Ni2WO6 (P42/mnm)

The starting structure is that of WV2O6 (P42/mnm), with V replaced by Ni.

VASP relaxed the atoms and the lattice in PBE+U, with PBE PAW potentials (O, Ni_pv, W_sv), a 520 eV cutoff, Gaussian smearing of 0.05 eV, U = 6.2 eV on Ni d, U = 6.2 eV on W d and 5×5×3 k-points along the computed cell's own vectors. r2SCAN was run once at that geometry, with no U, from the same starting spins. The spins are collinear and spin–orbit coupling is left out, so no moment has an orbital part. An atom's moment is the part within a sphere round it, so the atoms' moments needn't add up to the cell's. In a test, such moments on V to Ni lay typically 0.2 to 0.4 μB from measured ordered moments. In a test, a search of spin orders like the one below ended with antiparallel spins for three in four known antiferromagnets, and with parallel ones for seven in eight ferromagnets.

Computing times, on virtual CPUs of a shared Intel Xeon server
Method | k-points | Work | Runs | Total CPU time
PBE+U (VASP) | 5×5×3 | 1 cell of 18 atoms, relaxed | 12 | 2.8 h
r2SCAN (VASP) | 5×5×3 | 1 cell of 18 atoms, fixed geometry | 1 | 16 min
A total includes any relaxation, mostly from another method's geometry, and further runs for band edges, spin states, other properties or references, whose cells and meshes can differ.

In a metal, r2SCAN tends to overstate moments. The PBE+U formation energy is against the pure elements, each relaxed by the same method but with no U on Ni or W. It includes the fitted corrections of Wang et al. (2021) that the Materials Project uses: −0.687 eV for each O, −2.541 eV for each Ni and −4.438 eV for each W. In a test on known compounds, such values lay typically 0.05 eV per atom from measured enthalpies, and over 0.18 in one case of ten. It doesn't show whether the crystal is stable against other compounds.

Property | Method and value
Net spin moment of the 18-atom cell | PBE+U gives 4.01 μB, r2SCAN gives 4.01 μB
Formation energy | PBE+U gives −1.469 eV/atom
Volume | PBE+U gives 10.73 Å³ per atom

In PBE+U the state given has parallel spins, and no gap or one of under 0.1 eV. Its spins started with sizes of 1 μB on Ni and 0.6 μB on W. The crystal was first relaxed from a start with parallel spins, and two other patterns of signs were then tried at that geometry. The first state is the one given. The nearest other had antiparallel spins that cancel, and lay 167 meV per atom of Ni above it. An order that wasn't tried may lie lower. The relaxation kept the symmetry of the atoms and their starting spins. Any distortions of under 0.02 Å were then averaged out.

The crystal is tetragonal (P42/mnm). Its 18-atom cell in JSON:
{"lattice_angstrom": [[4.6436, 0.0, 0.0], [0.0, 4.6436, 0.0], [0.0, 0.0, 8.9574]], "species": ["O", "O", "O", "O", "O", "O", "O", "O", "O", "O", "O", "O", "Ni", "Ni", "Ni", "Ni", "W", "W"], "fractional": [[0.3014, 0.3014, 0.0], [0.1986, 0.8014, 0.5], [0.8014, 0.1986, 0.5], [0.6986, 0.6986, 0.0], [0.6935, 0.6935, 0.6623], [0.3065, 0.3065, 0.6623], [0.6935, 0.6935, 0.3377], [0.1935, 0.8065, 0.1623], [0.8065, 0.1935, 0.1623], [0.8065, 0.1935, 0.8377], [0.1935, 0.8065, 0.8377], [0.3065, 0.3065, 0.3377], [0.5, 0.5, 0.166], [0.0, 0.0, 0.334], [0.0, 0.0, 0.666], [0.5, 0.5, 0.834], [0.0, 0.0, 0.0], [0.5, 0.5, 0.5]]}

Spin moments in μB, in the same order of atoms:
PBE+U: −0.19 −0.19 −0.19 −0.19 −0.16 −0.16 −0.16 −0.16 −0.16 −0.16 −0.16 −0.16 1.50 1.50 1.50 1.50 0.18 0.18
r2SCAN: −0.04 −0.04 −0.04 −0.04 −0.04 −0.04 −0.04 −0.04 −0.04 −0.04 −0.04 −0.04 1.07 1.07 1.07 1.07 0.14 0.14